Computed properties of K5AuO2Te (P4/mmm)

The starting structure is a calculated one from the Open Quantum Materials Database.

The geometry is from HSE06 (our DFT code, 420 eV cutoff) under symmetry constraints. Single-point runs followed with r2SCAN+rVV10 (VASP). Values from r2SCAN (our DFT code) and the machine-learned potential MACE-MPA-0 follow a separate relaxation.

Computing times, on virtual CPUs of a shared AMD EPYC server
Method | k-points | One run
HSE06 (our DFT code) | 5×5×3 | 59 s on 2 CPUs
r2SCAN (our DFT code) | 5×5×3 | 31 s on 1 CPU
r2SCAN+rVV10 (VASP) | 5×5×3 | not given
OFR2 (VASP) | 5×5×3 | not given
r2SCANh (our DFT code) | 3×3×2 | 61 s on 1 CPU
MACE-MPA-0 | n/a | under 1 s on 1 CPU
One run is the wall time to compute the 9-atom cell from scratch, at fixed geometry with those k-points, plus any analysis of its bands, orbitals and charges, which differs between methods. Semilocal runs correct the energies, forces and stresses of r2SCANh (our DFT code) for a coarse k-mesh, and a single run's time leaves them out.

Spin-orbit coupling is left out of the properties listed below, though the crystal holds Te.

Property | Method and value
Band gap (eV) | HSE06 gives 2.47, r2SCAN gives 1.56, r2SCAN+rVV10 gives 1.40
Formation energy (eV/atom) | HSE06 gives −1.084, r2SCAN gives −1.213, MACE-MPA-0 gives −1.143
Volume per atom (Å³) | HSE06 gives 30.07, r2SCAN gives 29.70, MACE-MPA-0 gives 30.75
Bulk modulus (GPa) | HSE06 gives 24, r2SCAN gives 25, MACE-MPA-0 gives 23
Harmonic-mean electron mass (m_e) | r2SCAN gives 0.912
Harmonic-mean hole mass (m_e) | r2SCAN gives 2.07
Shear modulus (GPa) | HSE06 gives 11, r2SCAN gives 12, MACE-MPA-0 gives 12
Debye temperature from elasticity (K) | HSE06 gives 196, r2SCAN gives 202, MACE-MPA-0 gives 201

In HSE06 the gap is indirect.

At 0 K, PBEsol in our DFT code finds no imaginary vibration at the zone centre.

data_K5AuO2Te
_symmetry_space_group_name_H-M 'P4/mmm'
_symmetry_Int_Tables_number 123
_cell_length_a 5.4
_cell_length_b 5.4
_cell_length_c 9.281
_cell_angle_alpha 90
_cell_angle_beta 90
_cell_angle_gamma 90
loop_
_atom_site_label
_atom_site_fract_x
_atom_site_fract_y
_atom_site_fract_z
O1 0 0 0.2849
K1 0 0 0
K2 0 0.5 0.2589
Te1 0.5 0.5 0
Au1 0 0 0.5